HfPd4Te5Se5 (P3m1)

The starting structure is that of PdTe2 (P-3m1), with 1/5 of the Pd replaced by Hf and 1/2 of the Te replaced by Se in one ordered arrangement.

How was it computed?
Structure relaxed by r2SCAN+rVV10 in the program VASP. Relaxed separately: rev-vdW-DF2 (VASP).

Computing times, on virtual CPUs of a shared Intel Xeon server
Method | k-points | One run
r2SCAN+rVV10 (VASP) | 10×10×1 | 6.1 min on 8 CPUs
rev-vdW-DF2 (VASP) | 10×10×1 | 4.4 min on 16 CPUs
LAK (VASP) | 10×10×1 | 30 min on 2 CPUs
One run is the wall time to compute the 15-atom cell from scratch, at fixed geometry with those k-points, plus any analysis of its bands, orbitals and charges, which differs between methods.

The density of states is a broadened average over interpolated bands, and can be 20% or more from the value at the Fermi level itself.

What does the calculation predict?
Property | r2SCAN+rVV10 | rev-vdW-DF2
Formation energy (eV/atom) | −0.440 | −0.394
Volume per atom (Å³) | 23.48 | 23.29
Density of states within 0.4 eV of E_F (states/eV per atom) | 0.39 | 0.44

It has no band gap in r2SCAN+rVV10, and the states at the Fermi level are mainly Pd d, Se p and Te p.

Where are the atoms?
The crystal is trigonal (P3m1). Its primitive cell in extended XYZ format, in Å:
15
Lattice="3.8826 0 0 -1.9413 3.3624 0 0 0 26.9765" pbc="T T T"
Se 0 2.242 0.488
Se 1.941 1.121 15.293
Se 0 2.242 17.802
Se 0 2.242 22.799
Se 1.941 1.121 25.027
Pd 0 0 26.252
Pd 0 0 11.526
Pd 0 0 16.544
Pd 0 0 21.534
Te 1.941 1.121 3.346
Te 0 2.242 6.911
Te 1.941 1.121 10.071
Te 0 2.242 12.978
Te 1.941 1.121 20.113
Hf 0 0 5.127